Relaxed structures from a DFT study of Zn on B's site in BN (F-43m)

They can include metastable forms, forms that only their symmetry keeps from distorting, and reference structures, such as a clean host or a free molecule. Many lattices were held, and may come from another functional.

A supercell with the defect (31 B, 32 N and 1 Zn atoms, charge +1, net moment 2 μB), relaxed in r2SCAN:
64
Lattice="0 7.2267 0 -7.2267 0 0 0 0 7.2267" pbc="T T T"
B -5.385 1.842 0.005
B -1.833 1.833 0.002
B -3.61 3.616 0.014
B -5.394 5.394 0.002
B -1.836 5.391 0.032
Zn -0.011 7.216 0.011
N -2.711 0.9 0.903
N -4.494 2.733 0.909
N -0.903 2.71 0.903
N -6.327 4.516 0.903
N -2.736 4.491 0.909
N -4.516 6.323 0.903
N -6.17 1.057 1.038
N -1.043 6.183 1.043
B -3.604 1.811 1.808
B -0.002 1.833 1.833
B -5.416 3.623 1.808
B -1.813 3.61 1.813
B -3.617 5.413 1.813
B -0.032 5.391 1.836
B -5.394 7.224 1.833
B -1.836 7.195 1.836
N -4.497 0.914 2.73
N -0.903 0.9 2.711
N -6.313 2.73 2.73
N -2.711 2.709 2.711
N -4.518 4.516 2.711
N -0.909 4.491 2.736
N -6.327 6.324 2.711
N -2.736 6.318 2.736
B -7.224 0.003 3.611
B -5.415 1.812 3.619
B -1.808 1.811 3.604
B -3.613 3.613 3.613
B -0.014 3.616 3.61
B -5.416 5.419 3.604
B -1.813 5.413 3.617
B -3.61 7.212 3.61
N -6.323 0.903 4.513
N -2.73 0.914 4.497
N -4.516 2.71 4.516
N -0.909 2.733 4.494
N -6.313 4.497 4.497
N -2.711 4.516 4.518
N -4.494 6.318 4.494
N -0.903 6.323 4.516
B -3.619 1.812 5.415
B -0.005 1.842 5.385
B -5.415 3.608 5.415
B -1.808 3.623 5.416
B -3.604 5.419 5.416
B -0.002 5.394 5.394
B -5.385 7.221 5.385
B -1.833 7.224 5.394
N -1.038 1.057 6.17
N -6.17 6.189 6.17
N -4.513 0.903 6.323
N -6.323 2.713 6.323
N -2.73 2.73 6.313
N -4.497 4.497 6.313
N -0.903 4.516 6.327
N -2.711 6.324 6.327
B -3.611 0.003 7.224
B -7.224 3.616 7.224

A supercell with the defect (107 B, 108 N and 1 Zn atoms, charge +1, net moment 2 μB), relaxed in r2SCAN:
216
Lattice="0 10.84 0 -10.84 0 0 0 0 10.84" pbc="T T T"
B -3.618 -0.001 0.001
B -8.996 1.844 0.01
B -5.419 1.81 -0.001
B -3.626 3.626 0.005
B -9.03 5.421 -0.001
B -5.419 5.421 0.004
B -1.809 5.421 0.001
B -7.214 7.215 0.005
B -3.628 7.212 0.005
B -0.001 7.222 0.001
B -5.419 9.031 0.001
B -1.844 8.996 0.033
Zn -0.012 10.828 0.012
N -6.321 0.906 0.905
N -2.713 0.9 0.902
N -8.095 2.745 0.91
N -4.518 2.713 0.904
N -0.902 2.714 0.902
N -9.934 4.519 0.905
N -6.317 4.523 0.905
N -2.713 4.518 0.905
N -8.127 6.322 0.904
N -4.525 6.315 0.905
N -0.905 6.321 0.905
N -9.94 8.127 0.902
N -6.322 8.127 0.905
N -2.746 8.094 0.91
N -8.126 9.938 0.902
N -4.519 9.935 0.905
N -9.782 1.058 1.038
N -1.047 9.793 1.047
B -9.005 0.005 1.838
B -5.419 -0.001 1.809
B -10.835 1.835 1.838
B -7.211 1.815 1.812
B -3.616 1.806 1.809
B -9.025 3.629 1.812
B -5.418 3.617 1.809
B -1.811 3.617 1.811
B -7.223 5.422 1.809
B -3.618 5.418 1.811
B -0.001 5.421 1.809
B -9.034 7.224 1.809
B -5.422 7.223 1.811
B -1.817 7.211 1.817
B -7.223 9.029 1.811
B -3.629 9.023 1.817
B -0.033 8.996 1.844
B -1.844 10.807 1.844
N -8.101 0.914 2.737
N -4.519 0.904 2.713
N -0.902 0.9 2.713
N -9.926 2.739 2.737
N -6.316 2.716 2.715
N -2.71 2.709 2.71
N -8.124 4.524 2.715
N -4.517 4.516 2.713
N -0.905 4.518 2.713
N -9.936 6.321 2.713
N -6.324 6.323 2.713
N -2.717 6.315 2.717
N -8.131 8.13 2.71
N -4.525 8.123 2.717
N -0.91 8.094 2.746
N -9.94 9.938 2.713
N -6.322 9.935 2.713
N -2.746 9.93 2.746
B -0.001 -0.001 3.618
B -9.027 1.813 3.628
B -5.417 1.807 3.615
B -1.809 1.806 3.616
B -7.224 3.616 3.616
B -3.615 3.613 3.615
B -0.005 3.626 3.625
B -9.033 5.423 3.615
B -5.421 5.419 3.616
B -1.811 5.418 3.618
B -7.227 7.225 3.615
B -3.618 7.222 3.618
B -0.005 7.212 3.628
B -9.034 9.031 3.616
B -5.422 9.029 3.618
B -1.817 9.023 3.629
B -7.214 10.835 3.625
B -3.628 10.835 3.628
N -9.934 0.906 4.519
N -6.318 0.906 4.521
N -2.713 0.904 4.519
N -8.124 2.716 4.522
N -4.517 2.712 4.517
N -0.904 2.713 4.518
N -9.934 4.522 4.521
N -6.322 4.518 4.518
N -2.713 4.516 4.517
N -8.128 6.323 4.517
N -4.519 6.321 4.519
N -0.905 6.315 4.525
N -9.936 8.127 4.519
N -6.324 8.127 4.517
N -2.717 8.123 4.525
N -8.127 9.936 4.518
N -4.525 9.935 4.525
N -0.905 9.935 4.519
B -9.03 0.001 5.419
B -1.809 -0.001 5.419
B -7.223 1.809 5.421
B -3.615 1.807 5.417
B 0.001 1.81 5.419
B -9.031 3.617 5.421
B -5.42 3.613 5.42
B -1.809 3.617 5.418
B -7.227 5.42 5.42
B -3.616 5.419 5.421
B -0.004 5.421 5.419
B -9.033 7.225 5.417
B -5.421 7.224 5.421
B -1.811 7.223 5.422
B -7.223 9.031 5.418
B -3.618 9.029 5.422
B -0.001 9.031 5.419
B -5.419 10.836 5.419
N -8.126 0.906 6.32
N -4.521 0.906 6.318
N -0.905 0.906 6.321
N -9.934 2.714 6.32
N -6.323 2.713 6.323
N -2.715 2.716 6.316
N -8.127 4.518 6.323
N -4.518 4.518 6.322
N -0.905 4.523 6.317
N -9.934 6.319 6.318
N -6.322 6.322 6.322
N -2.713 6.323 6.324
N -8.124 8.125 6.316
N -4.517 8.127 6.324
N -0.905 8.127 6.322
N -9.934 9.935 6.321
N -6.317 9.935 6.317
N -2.713 9.935 6.322
B -10.839 0.001 7.221
B -7.211 0.002 7.211
B -9.029 1.811 7.221
B -5.421 1.809 7.223
B -1.812 1.815 7.211
B -10.838 3.629 7.211
B -7.225 3.615 7.225
B -3.616 3.616 7.224
B -9.031 5.419 7.223
B -5.42 5.42 7.227
B -1.809 5.422 7.223
B -7.224 7.224 7.224
B -3.615 7.225 7.227
B -0.005 7.215 7.214
B -9.025 9.028 7.211
B -5.418 9.031 7.223
B -1.811 9.029 7.223
B -3.626 10.835 7.214
N -9.935 0.905 8.122
N -6.32 0.906 8.126
N -2.737 0.914 8.101
N -8.128 2.712 8.128
N -4.522 2.716 8.124
N -0.91 2.745 8.095
N -9.934 4.52 8.126
N -6.323 4.518 8.127
N -2.715 4.524 8.124
N -8.124 6.318 8.124
N -4.517 6.323 8.128
N -0.904 6.322 8.127
N -9.926 8.103 8.101
N -6.316 8.125 8.124
N -2.71 8.13 8.131
N -8.095 9.93 8.095
N -4.518 9.936 8.127
N -0.902 9.938 8.126
B -5.419 0.001 9.03
B -1.838 0.005 9.005
B -7.221 1.811 9.029
B -3.628 1.813 9.027
B -0.01 1.844 8.996
B -9.029 3.619 9.029
B -5.421 3.617 9.031
B -1.812 3.629 9.025
B -7.223 5.419 9.031
B -3.615 5.423 9.033
B 0.001 5.421 9.03
B -9.027 7.212 9.027
B -5.417 7.225 9.033
B -1.809 7.224 9.034
B -10.835 9.002 9.005
B -7.211 9.028 9.025
B -3.616 9.031 9.034
B -8.996 10.83 8.996
N -1.038 1.058 9.782
N -9.782 9.802 9.782
N -8.122 0.905 9.935
N -4.519 0.906 9.934
N -9.935 2.718 9.935
N -6.32 2.714 9.934
N -2.737 2.739 9.926
N -8.126 4.52 9.934
N -4.521 4.522 9.934
N -0.905 4.519 9.934
N -9.934 6.321 9.934
N -6.318 6.319 9.934
N -2.713 6.321 9.936
N -8.101 8.103 9.926
N -4.519 8.127 9.936
N -0.902 8.127 9.94
N -6.321 9.935 9.934
N -2.713 9.938 9.94
B -7.221 0.001 10.839
B -1.838 1.835 10.835
B -10.839 3.619 10.839
B -7.211 3.629 10.838
B -9.005 9.002 10.835

A supercell with the defect (31 B, 32 N and 1 Zn atoms, charge +1, net moment 2 μB), relaxed in HSE06:
64
Lattice="0 7.1949 0 -7.1949 0 0 0 0 7.1949" pbc="T T T"
B -5.358 1.837 0.002
B -1.827 1.827 0.006
B -3.595 3.6 0.013
B -5.368 5.368 0.006
B -1.83 5.364 0.032
Zn -0.015 7.18 0.015
N -2.699 0.895 0.9
N -4.475 2.72 0.905
N -0.9 2.698 0.9
N -6.3 4.496 0.9
N -2.725 4.47 0.905
N -4.497 6.295 0.9
N -6.138 1.057 1.037
N -1.043 6.152 1.043
B -3.588 1.804 1.8
B -0.006 1.827 1.827
B -5.391 3.607 1.8
B -1.806 3.594 1.806
B -3.601 5.389 1.806
B -0.032 5.364 1.83
B -5.368 7.189 1.827
B -1.83 7.163 1.83
N -4.478 0.909 2.718
N -0.9 0.895 2.699
N -6.285 2.717 2.718
N -2.7 2.696 2.7
N -4.499 4.495 2.7
N -0.905 4.47 2.725
N -6.3 6.295 2.699
N -2.725 6.289 2.725
B -7.193 0.002 3.594
B -5.39 1.804 3.602
B -1.8 1.804 3.588
B -3.597 3.598 3.597
B -0.013 3.6 3.595
B -5.391 5.395 3.588
B -1.806 5.389 3.601
B -3.595 7.182 3.595
N -6.295 0.9 4.494
N -2.718 0.909 4.478
N -4.497 2.698 4.497
N -0.905 2.72 4.475
N -6.285 4.477 4.478
N -2.7 4.495 4.499
N -4.475 6.29 4.475
N -0.9 6.295 4.497
B -3.602 1.804 5.39
B -0.002 1.837 5.358
B -5.39 3.593 5.39
B -1.8 3.607 5.391
B -3.588 5.395 5.391
B -0.006 5.368 5.368
B -5.358 7.193 5.358
B -1.827 7.189 5.368
N -1.037 1.057 6.138
N -6.138 6.158 6.138
N -4.494 0.9 6.295
N -6.295 2.701 6.295
N -2.718 2.717 6.285
N -4.478 4.477 6.285
N -0.9 4.496 6.3
N -2.699 6.295 6.3
B -3.594 0.002 7.193
B -7.193 3.6 7.193

A supercell with the defect (31 B, 32 N and 1 Zn atoms, charge +1, net moment 2 μB), relaxed in PBEsol:
64
Lattice="0 7.2134 0 -7.2134 0 0 0 0 7.2134" pbc="T T T"
B -5.377 1.836 0.005
B -1.829 1.828 0.002
B -3.604 3.609 0.014
B -5.386 5.384 0.002
B -1.832 5.381 0.029
Zn -0.01 7.204 0.01
N -2.706 0.898 0.902
N -4.486 2.728 0.908
N -0.902 2.706 0.902
N -6.315 4.507 0.902
N -2.731 4.482 0.907
N -4.507 6.312 0.902
N -6.159 1.054 1.037
N -1.042 6.172 1.042
B -3.599 1.807 1.804
B -0.002 1.828 1.829
B -5.406 3.615 1.804
B -1.809 3.604 1.809
B -3.609 5.404 1.809
B -0.029 5.381 1.832
B -5.386 7.212 1.829
B -1.832 7.185 1.832
N -4.488 0.912 2.726
N -0.902 0.898 2.706
N -6.301 2.725 2.726
N -2.706 2.704 2.706
N -4.509 4.507 2.706
N -0.907 4.482 2.731
N -6.315 6.312 2.706
N -2.731 6.306 2.731
B -7.211 0.002 3.605
B -5.406 1.808 3.612
B -1.804 1.807 3.599
B -3.607 3.606 3.607
B -0.014 3.609 3.604
B -5.406 5.409 3.599
B -1.809 5.404 3.609
B -3.604 7.2 3.604
N -6.312 0.901 4.505
N -2.726 0.912 4.488
N -4.508 2.705 4.508
N -0.908 2.728 4.486
N -6.301 4.488 4.488
N -2.706 4.507 4.509
N -4.486 6.306 4.486
N -0.902 6.312 4.507
B -3.612 1.808 5.406
B -0.005 1.836 5.377
B -5.406 3.601 5.406
B -1.804 3.615 5.406
B -3.599 5.409 5.406
B -0.002 5.384 5.385
B -5.377 7.208 5.377
B -1.829 7.212 5.385
N -1.037 1.054 6.159
N -6.159 6.177 6.159
N -4.505 0.901 6.312
N -6.312 2.708 6.312
N -2.726 2.725 6.301
N -4.488 4.488 6.301
N -0.902 4.507 6.315
N -2.706 6.312 6.315
B -3.605 0.002 7.211
B -7.211 3.609 7.211
